Crystal record: YScMn2O6 (P-3m1)

The starting structure is that of YMnO3 (P6_3/mmc), with 1/2 of the Y replaced by Sc in one ordered arrangement.

How was it computed?
PBEsol: plane-wave DFT (VASP), gave the structure
PET-OMat-S: machine-learned potential, relaxed for itself
r2SCAN: meta-GGA DFT (VASP), at the PBEsol geometry

Computing times, on virtual CPUs of a shared server
Method | k-points | One run
PBEsol (VASP) | 10×10×3 | 1.8 min on 6 CPUs
r2SCAN (VASP) | 10×10×3 | 15 min on 4 CPUs
PET-OMat-S | n/a | under 1 s on 1 CPU
One run is the wall time to compute the 10-atom cell from scratch, at fixed geometry with those k-points, plus any analysis of its bands, orbitals and charges, which differs between methods.

A machine-learned potential finds that this structure, once disturbed, distorts and gains at least 28 meV per atom. The density of states is a broadened average over interpolated bands, and can be 20% or more from the value at the Fermi level itself. PBEsol often misses the gap of magnetic compounds like this one. The formation energy's elemental references include antiferromagnetic fcc Mn. The spins were started parallel, and another order may lie lower. The k-mesh alone can make changes of about 3% in the density of states, so its trend here is hardly resolved.

What does the calculation predict?
Property | Method and value
Formation energy (eV/atom) | PBEsol gives −2.672
Spin moment per atom (μB) | PBEsol gives 0.78, r2SCAN gives 0.80
Volume per atom (Å³) | PBEsol gives 11.60, PET-OMat-S gives 12.22
Bulk modulus (GPa) | PET-OMat-S gives 162
Density of states at E_F (states/eV per atom) | PBEsol gives 0.13, r2SCAN gives 0.06

It has no band gap in PBEsol, and the states at the Fermi level are mainly Mn d and O p.

What is known of its stability?
At 0 K, PET-OMat-S finds it unstable, with imaginary vibration at the zone centre (down to 39i cm⁻¹).

Where are the atoms?
Trigonal, P-3m1 (No. 164), with a = 3.454 Å, c = 11.225 Å
O 2d (1/3, 2/3, 0.4239), 2d (1/3, 2/3, 0.0907), 2c (0, 0, 0.2617)
Sc 1b (0, 0, 1/2)
Mn 2d (1/3, 2/3, 0.2587)
Y 1a (0, 0, 0)